Monoclinic La4Zn4InGa3 from first principles

This crystal was modelled from LaZnAl (C2/m) by replacing 25% of the Al by In in an ordered pattern, then replacing Al by Ga.

Structure relaxed by r2SCAN in our DFT code. Relaxed separately: the hybrid HSE06 (our DFT code), PBEsol (our DFT code) and the machine-learned potential PET-OMat-S.

Computing times, on virtual CPUs of a shared AMD EPYC server
Method | k-points | One run
r2SCAN (our DFT code) | 7×4×4 | 2.5 min on 1 CPU
r2SCAN (VASP) | 7×4×4 | not given
PBEsol (our DFT code) | 7×4×4 | 1.8 min on 1 CPU
HISS (our DFT code) | 7×4×4 | 4 min on 6 CPUs
HSE06 (our DFT code) | 7×4×4 | 2 min on 6 CPUs
PET-OMat-S | n/a | under 1 s on 1 CPU
One run is the wall time to compute the 12-atom cell from scratch, at fixed geometry with those k-points, plus any analysis of its bands, orbitals and charges, which differs between methods.

HSE06 tends to make a metal's bands too wide and its moments too large, so a GGA is often nearer to measurement. The density of states is a broadened average over interpolated bands, and can be 20% or more from the value at the Fermi level itself.

Method | Formation energy (eV/atom) | Volume per atom (Å³) | Bulk modulus (GPa) | Density of states within 0.4 eV of E_F (states/eV per atom)
r2SCAN | −0.592 | 23.28 | n/a | 0.51
HSE06 | −0.600 | 23.58 | n/a | 0.43
PBEsol | −0.525 | 22.34 | n/a | 0.58
PET-OMat-S | −0.531 | 23.64 | 51 | n/a

It has no band gap in r2SCAN. It has none in HISS or HSE06 either.

At 0 K, PET-OMat-S finds no imaginary vibration in a supercell of 24 atoms.

data_La4Zn4InGa3
_symmetry_space_group_name_H-M 'Pm'
_symmetry_Int_Tables_number 6
_cell_length_a 7.718
_cell_length_b 4.675
_cell_length_c 7.741
_cell_angle_alpha 90
_cell_angle_beta 90.55
_cell_angle_gamma 90
loop_
_atom_site_label
_atom_site_fract_x
_atom_site_fract_y
_atom_site_fract_z
In1 0.0496 0 0.6628
Ga1 0.5534 0.5 0.1594
Ga2 0.9422 0 0.328
Ga3 0.4439 0.5 0.8379
Zn1 0.447 0 0.6644
Zn2 0.9441 0.5 0.1632
Zn3 0.5581 0 0.3366
Zn4 0.0577 0.5 0.8471
La1 0.2515 0 0.0387
La2 0.7454 0.5 0.5268
La3 0.7481 0 0.9723
La4 0.259 0.5 0.4629